AgInAsCl (I212121)

The starting structure is that of AgInTe2 (I-42d), with Te replaced by equal parts of As and Cl in one ordered arrangement.

Method
PBE: plane-wave DFT (Quantum ESPRESSO), gave the structure
HSE06@PBE: hybrid DFT (GPAW), at the PBE geometry
PET-OMat-S: machine-learned potential, relaxed for itself
r2SCAN+D3(BJ): meta-GGA DFT (GPAW), at the PBE geometry

Computing times, on virtual CPUs of a shared server
Method | k-points | One run
PBE (Quantum ESPRESSO) | 6×6×6 | not given
r2SCAN+D3(BJ) (GPAW) | 6×6×6 | 5.7 min on 8 CPUs
HSE06@PBE (GPAW) | 3×3×3 | 3.3 min on 4 CPUs
PET-OMat-S | n/a | under 1 s on 1 CPU
One run is the wall time to compute the 8-atom cell from scratch, at fixed geometry with those k-points, plus any analysis of its bands, orbitals and charges, which differs between methods.

The HSE06@PBE k-mesh misses a band edge, which was reached by a step of 0.14 eV along the PBE bands.

Structure
{"space_group": "I212121 (No. 24)", "abc_angstrom": [6.275, 6.712, 11.321], "angles": [90, 90, 90], "sites": [["Cl", "4b", 0.25, 0.4457, 0], ["As", "4a", 0.233, 0, 0.25], ["Ag", "4c", 0, 0.25, 0.3577], ["In", "4c", 0, 0.25, 0.8451]]}

In has 2 As at 2.60 and 2 Cl at 2.69 Å; Ag has 2 As at 2.54 and 2 Cl at 3.04 Å.

Stability
At 0 K, PET-OMat-S finds a vibration that is very soft or unstable.

Properties
Property | Method and value
Band gap (eV) | PBE gives 0.15, HSE06@PBE gives 0.87, r2SCAN+D3(BJ) gives 0.45
Formation energy (eV/atom) | PBE gives −0.297, PET-OMat-S gives −0.354
Volume per atom (Å³) | PBE gives 29.80, PET-OMat-S gives 30.13
Bulk modulus (GPa) | PET-OMat-S gives 12